Relaxed structures: InAl6Sb7

The amount of Si in InAl6Sb7 was varied, by putting it in place of one Sb atom (site 2 of 7) in cells of 56 and 14 atoms. In each cell the atoms and the lattice relaxed.

Si substituting for Sb (site 2 of 7) in InAl6Sb7 (R3m), 3.57% Si, relaxed in r2SCAN:
{"group": "R3m", "cell": {"a": 8.771, "c": 75.563}, "sites": [["Al", "3a", 0, 0, 0.0753], ["Al", "3a", 0, 0, 0.213], ["Al", "3a", 0, 0, 0.3593], ["Al", "3a", 0, 0, 0.4987], ["Al", "3a", 0, 0, 0.7855], ["Al", "3a", 0, 0, 0.9266], ["Al", "9b", 0.0007, 0.5004, 0.2129], ["Al", "9b", 0.0229, 0.5114, 0.785], ["Al", "9b", 0.1668, 0.3336, 0.2601], ["Al", "9b", 0.1672, 0.3344, 0.6928], ["Al", "9b", 0.1672, 0.3345, 0.8326], ["Al", "9b", 0.1676, 0.3352, 0.4061], ["In", "3a", 0, 0, 0.6441], ["In", "9b", 0.0002, 0.5001, 0.6437], ["Sb", "3a", 0, 0, 0.2486], ["Sb", "3a", 0, 0, 0.3945], ["Sb", "3a", 0, 0, 0.5343], ["Sb", "3a", 0, 0, 0.6813], ["Sb", "3a", 0, 0, 0.8211], ["Sb", "3a", 0, 0, 0.9619], ["Sb", "9b", 0.0002, 0.5001, 0.6809], ["Sb", "9b", 0.0004, 0.5002, 0.2484], ["Sb", "9b", 0.0012, 0.5006, 0.8206], ["Sb", "9b", 0.0036, 0.5018, 0.108], ["Sb", "9b", 0.1667, 0.3334, 0.8681], ["Sb", "9b", 0.167, 0.334, 0.2954], ["Sb", "9b", 0.1688, 0.3376, 0.7281], ["Si", "3a", 0, 0, 0.1078]]}

Si substituting for Sb (site 2 of 7) in InAl6Sb7 (R3m), 3.57% Si, relaxed in PBEsol:
{"group": "R3m", "cell": {"a": 8.74, "c": 75.257}, "sites": [["Al", "3a", 0, 0, 0.0014], ["Al", "3a", 0, 0, 0.1407], ["Al", "3a", 0, 0, 0.287], ["Al", "3a", 0, 0, 0.4247], ["Al", "3a", 0, 0, 0.5734], ["Al", "3a", 0, 0, 0.7146], ["Al", "9b", 0.0003, 0.5001, 0.5732], ["Al", "9b", 0.0011, 0.5005, 0.1405], ["Al", "9b", 0.0011, 0.5006, 0.0008], ["Al", "9b", 0.002, 0.501, 0.4272], ["Al", "9b", 0.167, 0.3341, 0.6205], ["Al", "9b", 0.1782, 0.3564, 0.0484], ["In", "3a", 0, 0, 0.8559], ["In", "9b", 0.1667, 0.3335, 0.1896], ["Sb", "3a", 0, 0, 0.1055], ["Sb", "3a", 0, 0, 0.2514], ["Sb", "3a", 0, 0, 0.538], ["Sb", "3a", 0, 0, 0.679], ["Sb", "3a", 0, 0, 0.8187], ["Sb", "3a", 0, 0, 0.9657], ["Sb", "9b", 0.0001, 0.5, 0.9653], ["Sb", "9b", 0.0007, 0.5004, 0.5379], ["Sb", "9b", 0.0046, 0.5023, 0.1053], ["Sb", "9b", 0.1667, 0.3335, 0.1524], ["Sb", "9b", 0.1669, 0.3337, 0.5849], ["Sb", "9b", 0.1672, 0.3344, 0.0128], ["Sb", "9b", 0.1688, 0.3375, 0.7252], ["Si", "3a", 0, 0, 0.3922]]}

Si substituting for Sb (site 2 of 7) in InAl6Sb7 (R3m), 3.57% Si, relaxed in HSE06:
{"group": "R3m", "cell": {"a": 8.757, "c": 75.52}, "sites": [["Al", "3a", 0, 0, 0.0734], ["Al", "3a", 0, 0, 0.2145], ["Al", "3a", 0, 0, 0.5013], ["Al", "3a", 0, 0, 0.6407], ["Al", "3a", 0, 0, 0.7869], ["Al", "3a", 0, 0, 0.9247], ["Al", "9b", 0.0003, 0.5001, 0.0732], ["Al", "9b", 0.001, 0.5005, 0.6405], ["Al", "9b", 0.0011, 0.5006, 0.5007], ["Al", "9b", 0.0019, 0.5009, 0.9272], ["Al", "9b", 0.167, 0.334, 0.1204], ["Al", "9b", 0.178, 0.3561, 0.5483], ["In", "3a", 0, 0, 0.356], ["In", "9b", 0.1667, 0.3335, 0.6896], ["Sb", "3a", 0, 0, 0.0381], ["Sb", "3a", 0, 0, 0.1789], ["Sb", "3a", 0, 0, 0.3188], ["Sb", "3a", 0, 0, 0.4657], ["Sb", "3a", 0, 0, 0.6055], ["Sb", "3a", 0, 0, 0.7514], ["Sb", "9b", 0.0001, 0.5, 0.4653], ["Sb", "9b", 0.0006, 0.5003, 0.0379], ["Sb", "9b", 0.0042, 0.5021, 0.6053], ["Sb", "9b", 0.1668, 0.3335, 0.6525], ["Sb", "9b", 0.1668, 0.3337, 0.0849], ["Sb", "9b", 0.1672, 0.3345, 0.5127], ["Sb", "9b", 0.1685, 0.337, 0.2253], ["Si", "3a", 0, 0, 0.8923]]}

Si substituting for Sb (site 2 of 7) in InAl6Sb7 (R3m), 14.3% Si, relaxed in r2SCAN:
14
Lattice="-4.358 0 0 2.179 -3.7741 0 2.179 1.258 24.9016" pbc="T T T"
Sb 0 0 2.51
Al 0 -2.516 3.394
Sb 0 -2.516 6.08
Al -2.179 -1.258 6.969
Sb -2.179 -1.258 9.636
In 0 0 10.794
Sb 0 0 13.6
Al 0 -2.516 14.502
Sb 0 -2.516 17.162
Al 2.179 -1.258 18.112
Si 2.179 -1.258 20.576
Al 0 0 21.101
Sb 0 0 23.832
Al 0 -2.516 24.719

Si substituting for Sb (site 2 of 7) in InAl6Sb7 (R3m), 14.3% Si, relaxed in PBEsol:
14
Lattice="-4.3418 0 0 2.1709 -3.7601 0 2.1709 1.2534 24.782" pbc="T T T"
Sb 0 0 2.485
Al 0 -2.507 3.37
Sb 0 -2.507 6.047
Al -2.171 -1.253 6.936
Sb -2.171 -1.253 9.594
In 0 0 10.748
Sb 0 0 13.54
Al 0 -2.507 14.442
Sb 0 -2.507 17.094
Al 2.171 -1.253 18.049
Si 2.171 -1.253 20.505
Al 0 0 20.971
Sb 0 0 23.69
Al 0 -2.507 24.587

Si substituting for Sb (site 2 of 7) in InAl6Sb7 (R3m), 14.3% Si, relaxed in HSE06:
14
Lattice="-4.3544 0 0 2.1772 -3.771 0 2.1772 1.257 24.8657" pbc="T T T"
Sb 0 0 2.508
Al 0 -2.514 3.386
Sb 0 -2.514 6.072
Al -2.177 -1.257 6.956
Sb -2.177 -1.257 9.622
In 0 0 10.778
Sb 0 0 13.579
Al 0 -2.514 14.481
Sb 0 -2.514 17.137
Al 2.177 -1.257 18.081
Si 2.177 -1.257 20.546
Al 0 0 21.077
Sb 0 0 23.803
Al 0 -2.514 24.683
